Relaxed structures: Zn2SiO4

Hydrostatic pressure was applied to Zn2SiO4. The atoms and the lattice relaxed at each pressure.

Zn2SiO4 (I-42d), relaxed in r2SCAN+D3(BJ)-ATM:
{"group": "I-42d", "cell": {"a": 6.998, "c": 6.428}, "sites": [["O", "16e", 0.0146, 0.1934, 0.858], ["Si", "4a", 0, 0, 0], ["Zn", "8d", 0.1564, 0.75, 0.625]]}

Zn2SiO4 (I-42d), at 3 GPa, relaxed in r2SCAN:
{"group": "I-42d", "cell": {"a": 6.965, "c": 6.404}, "sites": [["O", "16e", 0.0131, 0.1946, 0.8587], ["Si", "4a", 0, 0, 0], ["Zn", "8d", 0.1574, 0.75, 0.625]]}

Zn2SiO4 (I-42d), at 3 GPa, relaxed in PBEsol:
{"group": "I-42d", "cell": {"a": 6.97, "c": 6.386}, "sites": [["O", "16e", 0.0129, 0.196, 0.8585], ["Si", "4a", 0, 0, 0], ["Zn", "8d", 0.1583, 0.75, 0.625]]}

Zn2SiO4 (I-42d), at 3 GPa, relaxed in r2SCAN+D3(BJ)-ATM:
{"group": "I-42d", "cell": {"a": 6.949, "c": 6.393}, "sites": [["O", "16e", 0.0123, 0.1952, 0.8591], ["Si", "4a", 0, 0, 0], ["Zn", "8d", 0.1578, 0.75, 0.625]]}

Zn2SiO4 (I-42d), at 6 GPa, relaxed in r2SCAN:
{"group": "I-42d", "cell": {"a": 6.915, "c": 6.376}, "sites": [["O", "16e", 0.0103, 0.1965, 0.86], ["Si", "4a", 0, 0, 0], ["Zn", "8d", 0.159, 0.75, 0.625]]}

Zn2SiO4 (I-42d), at 6 GPa, relaxed in PBEsol:
{"group": "I-42d", "cell": {"a": 6.919, "c": 6.353}, "sites": [["O", "16e", 0.0098, 0.1981, 0.86], ["Si", "4a", 0, 0, 0], ["Zn", "8d", 0.1602, 0.75, 0.625]]}

Zn2SiO4 (I-42d), at 6 GPa, relaxed in r2SCAN+D3(BJ)-ATM:
{"group": "I-42d", "cell": {"a": 6.898, "c": 6.367}, "sites": [["O", "16e", 0.0093, 0.1972, 0.8604], ["Si", "4a", 0, 0, 0], ["Zn", "8d", 0.1596, 0.75, 0.625]]}

Zn2SiO4 (I-42d), at 9 GPa, relaxed in r2SCAN:
{"group": "I-42d", "cell": {"a": 6.861, "c": 6.357}, "sites": [["O", "16e", 0.0067, 0.1988, 0.8617], ["Si", "4a", 0, 0, 0], ["Zn", "8d", 0.161, 0.75, 0.625]]}

Zn2SiO4 (I-42d), at 9 GPa, relaxed in PBEsol:
{"group": "I-42d", "cell": {"a": 6.863, "c": 6.33}, "sites": [["O", "16e", 0.0057, 0.2007, 0.862], ["Si", "4a", 0, 0, 0], ["Zn", "8d", 0.1626, 0.75, 0.625]]}

Zn2SiO4 (I-42d), at 9 GPa, relaxed in r2SCAN+D3(BJ)-ATM:
{"group": "I-42d", "cell": {"a": 6.841, "c": 6.352}, "sites": [["O", "16e", 0.0053, 0.1996, 0.8623], ["Si", "4a", 0, 0, 0], ["Zn", "8d", 0.1617, 0.75, 0.625]]}
